Relaxed structures: CdSnCu2O4

In CdSnCu2O4, every O atom was replaced by S or Se. Each began in the structure of CdSnCu2O4, and the atoms and the lattice relaxed within its symmetry.

CdSnCu2S4 (C2), relaxed in PBE+D3(BJ) (VASP):
{"group": "C2", "cell": {"a": 7.427, "b": 7.428, "c": 6.298, "beta": 126.14}, "sites": [["Cd", "2b", 0, 0.1261, 0.5], ["Cu", "2a", 0, 0.3759, 0], ["Cu", "2b", 0, 0.6277, 0.5], ["S", "4c", 0.2326, 0.6235, 0.967], ["S", "4c", 0.2396, 0.3739, 0.4767], ["Sn", "2a", 0, 0.8755, 0]]}
